Relaxed structures: WSi2

In strained WSi2, one W atom in 9 was replaced by Ti, V or Nb. All runs used one cell of 27 atoms, in which the atoms and the lattice normal to the strained plane relaxed.

Ti substituting for W in WSi2 (I4/mmm), under +2% of biaxial strain in the (001) plane, 1 in 9, relaxed in PBEsol (VASP):
{"group": "I4/mmm", "cell": {"a": 9.797, "c": 7.793}, "sites": [["Si", "4e", 0, 0, 0.3322], ["Si", "16m", 0.1672, 0.1672, 0.1648], ["Si", "16n", 0, 0.3327, 0.3345], ["Ti", "2a", 0, 0, 0], ["W", "8h", 0.1666, 0.1666, 0.5], ["W", "8i", 0, 0.3342, 0]]}

V substituting for W in WSi2 (I4/mmm), under +2% of biaxial strain in the (001) plane, 1 in 9, relaxed in PBEsol (VASP):
{"group": "I4/mmm", "cell": {"a": 9.797, "c": 7.756}, "sites": [["Si", "4e", 0, 0, 0.3306], ["Si", "16m", 0.165, 0.165, 0.1639], ["Si", "16n", 0, 0.3329, 0.3345], ["V", "2a", 0, 0, 0], ["W", "8h", 0.1665, 0.1665, 0.5], ["W", "8i", 0, 0.3339, 0]]}

Nb substituting for W in WSi2 (I4/mmm), under +2% of biaxial strain in the (001) plane, 1 in 9, relaxed in PBEsol (VASP):
{"group": "I4/mmm", "cell": {"a": 9.797, "c": 7.809}, "sites": [["Nb", "2a", 0, 0, 0], ["Si", "4e", 0, 0, 0.3355], ["Si", "16m", 0.1675, 0.1675, 0.1656], ["Si", "16n", 0, 0.3331, 0.3347], ["W", "8h", 0.1669, 0.1669, 0.5], ["W", "8i", 0, 0.3344, 0]]}
